Relaxed structures: Sr3Ni4Cu4

In Sr3Ni4Cu4, one Sr atom in 9 was replaced by Ca or Y. All runs used one cell of 33 atoms, in which the atoms and the lattice relaxed.

Sr3Ni4Cu4 (I-42m), relaxed in r2SCAN:
{"group": "I-42m", "cell": {"a": 7.387, "c": 7.387}, "sites": [["Cu", "8i", 0.1978, 0.1978, 0.8023], ["Ni", "8i", 0.1155, 0.1155, 0.1156], ["Sr", "2b", 0, 0, 0.5], ["Sr", "4c", 0, 0.5, 0]]}

Sr3Ni4Cu4 (I-42m), relaxed in PBEsol:
{"group": "I-42m", "cell": {"a": 7.333, "c": 7.333}, "sites": [["Cu", "8i", 0.1979, 0.1979, 0.1978], ["Ni", "8i", 0.1159, 0.1159, 0.884], ["Sr", "2b", 0, 0, 0.5], ["Sr", "4c", 0, 0.5, 0]]}

Sr3Ni4Cu4 (I-42m), relaxed in r2SCAN+rVV10:
{"group": "I-42m", "cell": {"a": 7.351, "c": 7.35}, "sites": [["Cu", "8i", 0.1979, 0.1979, 0.1978], ["Ni", "8i", 0.1158, 0.1158, 0.8841], ["Sr", "2b", 0, 0, 0.5], ["Sr", "4c", 0, 0.5, 0]]}

Sr3Ni4Cu4 (I-42m), relaxed in HSE06:
{"group": "I-42m", "cell": {"a": 7.456, "c": 7.456}, "sites": [["Cu", "8i", 0.1979, 0.1979, 0.1977], ["Ni", "8i", 0.1152, 0.1152, 0.8847], ["Sr", "2b", 0, 0, 0.5], ["Sr", "4c", 0, 0.5, 0]]}

Ca substituting for Sr in Sr3Ni4Cu4 (I-42m), 1 in 9, relaxed in r2SCAN:
{"group": "I222", "cell": {"a": 7.326, "b": 7.387, "c": 22.158}, "sites": [["Ca", "2b", 0, 0.5, 0.5], ["Cu", "8k", 0.1961, 0.1989, 0.3998], ["Cu", "8k", 0.1976, 0.198, 0.7326], ["Cu", "8k", 0.2035, 0.1951, 0.0648], ["Ni", "8k", 0.1161, 0.1156, 0.295], ["Ni", "8k", 0.117, 0.115, 0.6281], ["Ni", "8k", 0.1175, 0.1149, 0.9617], ["Sr", "2c", 0, 0, 0.5], ["Sr", "2d", 0, 0.5, 0], ["Sr", "4i", 0, 0, 0.1662], ["Sr", "4j", 0, 0.5, 0.1667], ["Sr", "4j", 0, 0.5, 0.3344]]}

Ca substituting for Sr in Sr3Ni4Cu4 (I-42m), 1 in 9, relaxed in PBEsol:
{"group": "I222", "cell": {"a": 7.274, "b": 7.336, "c": 22.003}, "sites": [["Ca", "2b", 0, 0.5, 0.5], ["Cu", "8k", 0.196, 0.199, 0.3998], ["Cu", "8k", 0.1977, 0.198, 0.7327], ["Cu", "8k", 0.2035, 0.1952, 0.0649], ["Ni", "8k", 0.1165, 0.116, 0.2949], ["Ni", "8k", 0.1175, 0.1152, 0.628], ["Ni", "8k", 0.1175, 0.1154, 0.9615], ["Sr", "2c", 0, 0, 0.5], ["Sr", "2d", 0, 0.5, 0], ["Sr", "4i", 0, 0, 0.1663], ["Sr", "4j", 0, 0.5, 0.1666], ["Sr", "4j", 0, 0.5, 0.3342]]}

Ca substituting for Sr in Sr3Ni4Cu4 (I-42m), 1 in 9, relaxed in r2SCAN+rVV10:
{"group": "I222", "cell": {"a": 7.289, "b": 7.351, "c": 22.051}, "sites": [["Ca", "2b", 0, 0.5, 0.5], ["Cu", "8k", 0.196, 0.199, 0.3998], ["Cu", "8k", 0.1977, 0.198, 0.7327], ["Cu", "8k", 0.2035, 0.1951, 0.0648], ["Ni", "8k", 0.1164, 0.1159, 0.2949], ["Ni", "8k", 0.1173, 0.1152, 0.628], ["Ni", "8k", 0.1177, 0.1152, 0.9616], ["Sr", "2c", 0, 0, 0.5], ["Sr", "2d", 0, 0.5, 0], ["Sr", "4i", 0, 0, 0.1662], ["Sr", "4j", 0, 0.5, 0.1666], ["Sr", "4j", 0, 0.5, 0.3343]]}

Ca substituting for Sr in Sr3Ni4Cu4 (I-42m), 1 in 9, relaxed in HSE06:
{"group": "I222", "cell": {"a": 7.398, "b": 7.456, "c": 22.36}, "sites": [["Ca", "2b", 0, 0.5, 0.5], ["Cu", "8k", 0.1959, 0.1991, 0.3998], ["Cu", "8k", 0.1976, 0.1981, 0.7327], ["Cu", "8k", 0.2039, 0.1951, 0.0648], ["Ni", "8k", 0.1159, 0.1152, 0.2951], ["Ni", "8k", 0.1167, 0.1147, 0.9617], ["Ni", "8k", 0.1167, 0.1145, 0.6282], ["Sr", "2c", 0, 0, 0.5], ["Sr", "2d", 0, 0.5, 0], ["Sr", "4i", 0, 0, 0.1662], ["Sr", "4j", 0, 0.5, 0.1666], ["Sr", "4j", 0, 0.5, 0.3343]]}

Y substituting for Sr in Sr3Ni4Cu4 (I-42m), 1 in 9, relaxed in r2SCAN:
{"group": "I222", "cell": {"a": 7.253, "b": 7.41, "c": 22.218}, "sites": [["Cu", "8k", 0.19, 0.2029, 0.4006], ["Cu", "8k", 0.1985, 0.1967, 0.7328], ["Cu", "8k", 0.2084, 0.1931, 0.0644], ["Ni", "8k", 0.117, 0.1155, 0.2953], ["Ni", "8k", 0.1191, 0.1137, 0.6282], ["Ni", "8k", 0.1204, 0.1142, 0.962], ["Sr", "2c", 0, 0, 0.5], ["Sr", "2d", 0, 0.5, 0], ["Sr", "4i", 0, 0, 0.166], ["Sr", "4j", 0, 0.5, 0.1655], ["Sr", "4j", 0, 0.5, 0.3321], ["Y", "2b", 0, 0.5, 0.5]]}

Y substituting for Sr in Sr3Ni4Cu4 (I-42m), 1 in 9, relaxed in PBEsol:
{"group": "I222", "cell": {"a": 7.201, "b": 7.357, "c": 22.064}, "sites": [["Cu", "8k", 0.1896, 0.2035, 0.4007], ["Cu", "8k", 0.1989, 0.1966, 0.7329], ["Cu", "8k", 0.2087, 0.1931, 0.0644], ["Ni", "8k", 0.1173, 0.116, 0.2953], ["Ni", "8k", 0.1199, 0.1136, 0.6281], ["Ni", "8k", 0.1202, 0.1147, 0.9619], ["Sr", "2c", 0, 0, 0.5], ["Sr", "2d", 0, 0.5, 0], ["Sr", "4i", 0, 0, 0.1661], ["Sr", "4j", 0, 0.5, 0.1654], ["Sr", "4j", 0, 0.5, 0.3319], ["Y", "2b", 0, 0.5, 0.5]]}

Y substituting for Sr in Sr3Ni4Cu4 (I-42m), 1 in 9, relaxed in r2SCAN+rVV10:
{"group": "I222", "cell": {"a": 7.218, "b": 7.374, "c": 22.11}, "sites": [["Cu", "8k", 0.19, 0.2031, 0.4006], ["Cu", "8k", 0.1987, 0.1967, 0.7328], ["Cu", "8k", 0.2082, 0.1933, 0.0644], ["Ni", "8k", 0.1172, 0.1158, 0.2953], ["Ni", "8k", 0.1195, 0.1139, 0.6281], ["Ni", "8k", 0.1204, 0.1146, 0.9619], ["Sr", "2c", 0, 0, 0.5], ["Sr", "2d", 0, 0.5, 0], ["Sr", "4i", 0, 0, 0.166], ["Sr", "4j", 0, 0.5, 0.1654], ["Sr", "4j", 0, 0.5, 0.332], ["Y", "2b", 0, 0.5, 0.5]]}

Y substituting for Sr in Sr3Ni4Cu4 (I-42m), 1 in 9, relaxed in HSE06:
{"group": "I222", "cell": {"a": 7.303, "b": 7.484, "c": 22.429}, "sites": [["Cu", "8k", 0.1891, 0.2037, 0.4008], ["Cu", "8k", 0.1986, 0.1969, 0.733], ["Cu", "8k", 0.2085, 0.1933, 0.0645], ["Ni", "8k", 0.117, 0.1149, 0.2956], ["Ni", "8k", 0.1196, 0.1129, 0.6284], ["Ni", "8k", 0.1211, 0.1135, 0.9623], ["Sr", "2c", 0, 0, 0.5], ["Sr", "2d", 0, 0.5, 0], ["Sr", "4i", 0, 0, 0.1659], ["Sr", "4j", 0, 0.5, 0.1656], ["Sr", "4j", 0, 0.5, 0.3322], ["Y", "2b", 0, 0.5, 0.5]]}
